Crystal record: K2PtSeS (C2/c)

K2PtSeS was modelled from K2PtSe2 (Immm) by replacing 50% of the Se by S in an ordered pattern.

Method
We optimised the atoms and lattice with plane-wave r2SCAN, keeping the symmetry. We then ran the hybrid HSE06 on the result. For comparison we relaxed it with PBEsol.

Computing times, on virtual CPUs of a shared AMD EPYC server
Method | k-points | One run
r2SCAN | 5×5×4 | 79 s on 1 CPU
PBEsol | 5×5×4 | 55 s on 1 CPU
r2SCAN+SOC | 5×5×4 | 97 s on 2 CPUs
HISS | 3×3×2 | 77 s on 1 CPU
HSE06 | 3×3×2 | 65 s on 1 CPU
One run is the wall time to compute the 10-atom cell from scratch, at fixed geometry with those k-points, plus any analysis of its bands, orbitals and charges, which differs between methods.

Spin-orbit coupling is left out of the properties listed below, though the crystal holds Pt. The formation energy's elemental references include the S8 molecule.

Structure
data_K2PtSeS
_symmetry_space_group_name_H-M 'C2/c'
_symmetry_Int_Tables_number 15
_cell_length_a 10.272
_cell_length_b 7.277
_cell_length_c 7.377
_cell_angle_alpha 90
_cell_angle_beta 111.28
_cell_angle_gamma 90
loop_
_atom_site_label
_atom_site_fract_x
_atom_site_fract_y
_atom_site_fract_z
K1 0.3025 0.0043 0.4025
Se1 0 0.2281 0.75
S1 0 0.2077 0.25
Pt1 0 0 0

Properties
Band gap (eV): r2SCAN gives 1.30, HSE06 gives 2.15, PBEsol gives 0.98
Formation energy (eV/atom): r2SCAN gives −1.099, PBEsol gives −0.931
Volume per atom (Å³): r2SCAN gives 25.69, PBEsol gives 25.11
Mean static permittivity: r2SCAN gives 9.0, PBEsol gives 10.2
Bulk modulus (GPa): PBEsol gives 35

In r2SCAN the gap is indirect; the valence edge is mainly S p and Pt d. The hybrid HISS in a DFT program disagrees on the band gap, giving 2.71 eV.

Stability
At 0 K, r2SCAN finds no imaginary vibration at the zone centre. Its r2SCAN energy of mixing from K2PtSe2 and K2PtS2 in the Immm structure is +8 meV/atom.